Relaxed structures: OsAsSb

In OsAsSb, every As atom was replaced by P or Bi. Each began in the structure of OsAsSb, and the atoms and the lattice relaxed within its symmetry.

OsAsSb (Pmn21), relaxed in PBEsol (VASP):
{"group": "Pmn2_1", "cell": {"a": 3.112, "b": 5.693, "c": 6.442}, "sites": [["As", "2a", 0, 0.0669, 0.6459], ["Os", "2a", 0, 0.2289, 0.9998], ["Sb", "2a", 0, 0.4198, 0.3684]]}

OsAsSb (Pmn21), relaxed in vdW-DF-C09 (SIESTA):
{"group": "Pmn2_1", "cell": {"a": 3.136, "b": 5.745, "c": 6.496}, "sites": [["As", "2a", 0, 0.0673, 0.646], ["Os", "2a", 0, 0.2287, 0.9998], ["Sb", "2a", 0, 0.4194, 0.3684]]}

OsBiSb (Pmn21), relaxed in PBEsol (VASP):
{"group": "Pmn2_1", "cell": {"a": 3.259, "b": 6.08, "c": 6.815}, "sites": [["Bi", "2a", 0, 0.0699, 0.6471], ["Os", "2a", 0, 0.2649, 0.0083], ["Sb", "2a", 0, 0.4364, 0.3587]]}

OsBiSb (Pmn21), relaxed in vdW-DF-C09 (SIESTA):
{"group": "Pmn2_1", "cell": {"a": 3.28, "b": 6.135, "c": 6.87}, "sites": [["Bi", "2a", 0, 0.0705, 0.6469], ["Os", "2a", 0, 0.2643, 0.0082], ["Sb", "2a", 0, 0.4357, 0.359]]}

OsPSb (Pmn21), held on the lattice of OsAsSb, relaxed in r2SCAN (VASP):
{"group": "Pmn2_1", "cell": {"a": 3.147, "b": 5.694, "c": 6.47}, "sites": [["Os", "2a", 0, 0.2114, 0.9967], ["P", "2a", 0, 0.0596, 0.643], ["Sb", "2a", 0, 0.4145, 0.3745]]}

OsPSb (Pmn21), held on the lattice of OsAsSb, relaxed in PBEsol (VASP):
{"group": "Pmn2_1", "cell": {"a": 3.112, "b": 5.693, "c": 6.442}, "sites": [["Os", "2a", 0, 0.2105, 0.995], ["P", "2a", 0, 0.0595, 0.6454], ["Sb", "2a", 0, 0.4135, 0.3737]]}
